Relaxed structures: YTaO4

In YTaO4, one Ta atom in 4 was replaced by As, Rh or Gd. All runs used one cell of 24 atoms, in which the atoms and the lattice relaxed.

YTaO4 (P2/c), relaxed in PBEsol:
{"group": "P2/c", "cell": {"a": 5.1, "b": 5.419, "c": 5.284, "beta": 96.69}, "sites": [["O", "4g", 0.2502, 0.0808, 0.0991], ["O", "4g", 0.2668, 0.439, 0.491], ["Ta", "2f", 0.5, 0.305, 0.25], ["Y", "2e", 0, 0.2346, 0.75]]}

As substituting for Ta in YTaO4 (P2/c), 1 in 4, relaxed in PBEsol:
24
Lattice="4.5365 0 5.3676 -5.0236 5.3792 -0.0945 -5.0236 -5.3792 -0.0945" pbc="T T T"
O -6.305 2.417 0.049
O -6.213 -3.078 0.127
O -8.815 0.366 0.277
O -3.809 0.44 0.387
Y -5.145 -1.315 1.224
Ta -2.682 -3.811 1.266
Y -0.122 -1.258 1.318
Ta -2.585 1.569 1.277
O -6.482 0.44 2.061
O -1.476 0.366 2.17
O -4.078 -3.078 2.32
O -3.986 2.417 2.399
O -1.602 2.971 2.733
O -1.761 -2.33 2.854
O -3.96 -0.455 3.033
O 0.988 -0.395 3.129
As -2.877 -1.45 3.908
Y -5.402 1.289 3.879
Y -0.352 1.289 3.936
Ta -2.877 3.812 3.908
O -1.794 -0.455 4.783
O 3.305 -0.395 4.875
O 1.031 3.05 5.056
O 0.871 -2.408 5.177

Rh substituting for Ta in YTaO4 (P2/c), 1 in 4, spin-polarized, relaxed in PBEsol:
24
Lattice="4.4522 0 5.2083 -5.0878 5.4297 0.0418 -5.0878 -5.4297 0.0418" pbc="T T T"
O -3.721 3.122 0.047
O -6.442 2.371 0.079
O -8.994 0.497 0.643
O -3.925 0.461 0.567
Y -0.159 -1.225 1.313
Ta -2.729 1.691 1.314
Ta -2.677 -3.739 1.353
Y -5.247 -1.299 1.354
O -6.569 0.461 2.142
O -1.499 0.497 2.066
O -1.685 -2.307 2.619
O -4.052 2.371 2.63
O -4.014 -3.094 2.691
O -1.69 3.061 2.655
O -4.159 -0.506 3.172
O 0.873 -0.452 3.167
Y -0.502 1.262 3.925
Rh -3.021 -1.769 3.958
Y -5.54 1.262 3.992
Ta -3.021 3.757 3.958
O -1.882 -0.506 4.745
O 3.261 -0.452 4.666
O -2.027 -3.094 5.226
O 0.736 -2.369 5.22

Gd substituting for Ta in YTaO4 (P2/c), 1 in 4, spin-polarized, relaxed in PBEsol:
24
Lattice="4.688 0 5.3212 -5.207 5.4042 -0.0851 -5.207 -5.4042 -0.0851" pbc="T T T"
O -6.657 2.458 -0.077
O -3.9 2.848 -0.042
O -6.573 -3.034 0.071
O -9.1 0.36 0.229
O -3.801 0.281 0.518
Ta -2.753 -3.779 1.207
Y -5.337 -1.375 1.224
Y -0.13 -1.303 1.309
Ta -2.714 1.625 1.326
O -6.872 0.281 1.93
O -1.573 0.36 2.219
O -4.101 -3.034 2.377
O -4.016 2.458 2.524
O -1.566 -2.556 2.575
O -1.633 2.982 2.712
O -4.328 -0.175 2.794
O 0.983 -0.398 3.178
Y -5.647 1.334 3.794
Gd -2.993 -1.478 3.885
Ta -2.993 3.803 3.885
Y -0.339 1.334 3.975
O 3.446 -0.398 4.762
O -1.657 -0.175 4.975
O 0.855 -2.422 5.143
